Crystal record: Be2Ge2PSbAs2 (C2)

Be2Ge2PSbAs2 was built from Be2Ge2PAs3 (C2) by replacing 33.3% of the As by Sb in an ordered pattern.

Method
The geometry is from r2SCAN (VASP, 500 eV cutoff) under symmetry constraints. Values from the hybrid HSE06 (VASP) and PBEsol (VASP) follow a separate relaxation.

Computing times, on virtual CPUs of a shared Intel Xeon server
Method | k-points | One run
r2SCAN (VASP) | 6×6×6 | not given
r2SCAN (GPAW) | 6×6×6 | 3.1 min on 6 CPUs
PBEsol (VASP) | 6×6×6 | not given
r2SCAN+rVV10 (VASP) | 6×6×6 | not given
PBE0 (VASP) | 3×3×3 | not given
HSE06 (VASP) | 3×3×3 | not given
One run is the wall time to compute the 8-atom cell from scratch, at fixed geometry with those k-points, plus any analysis of its bands, orbitals and charges, which differs between methods. Semilocal runs correct the energies, forces and stresses of PBE0 (VASP) and HSE06 (VASP) for a coarse k-mesh, and a single run's time leaves them out.

Spin-orbit coupling is left out of the properties listed below, though the crystal holds Sb. The formation energy's elemental references include orthorhombic P. The HSE06 k-mesh is coarse, which can put its gap about 0.05 eV off.

Structure
data_Be2Ge2PSbAs2
_symmetry_space_group_name_H-M 'C2'
_symmetry_Int_Tables_number 5
_cell_length_a 12.217
_cell_length_b 5.477
_cell_length_c 5.468
_cell_angle_alpha 90
_cell_angle_beta 116.49
_cell_angle_gamma 90
loop_
_atom_site_label
_atom_site_fract_x
_atom_site_fract_y
_atom_site_fract_z
Be1 0.1273 0.0133 0.8533
P1 0 0.2155 0.5
Ge1 0.1267 0.4722 0.3932
Sb1 0 0.773 0
As1 0.2506 0.2422 0.223

Properties
Method | Band gap (eV) | Formation energy (eV/atom) | Volume per atom (Å³) | Bulk modulus (GPa)
r2SCAN | 0.58 | −0.183 | 20.47 | 74
HSE06 | 0.97 | −0.197 | 20.28 | n/a
PBEsol | 0.23 | −0.110 | 20.22 | 73

In r2SCAN the gap is indirect; the conduction edge is mainly As p and Ge s. PBE0 typically makes a semiconductor's gap 0.5 eV too wide. The hybrid PBE0 in the program VASP disagrees on the band gap, giving 1.59 eV. GAM in the program VASP disagrees on the formation energy, giving 0.143 eV/atom.

Stability
At 0 K, PBEsol finds no imaginary vibration at the zone centre. Its r2SCAN energy of mixing from Be2Ge2PAs3 and Be2Ge2PSb3 in the C2 structure is +13 meV/atom.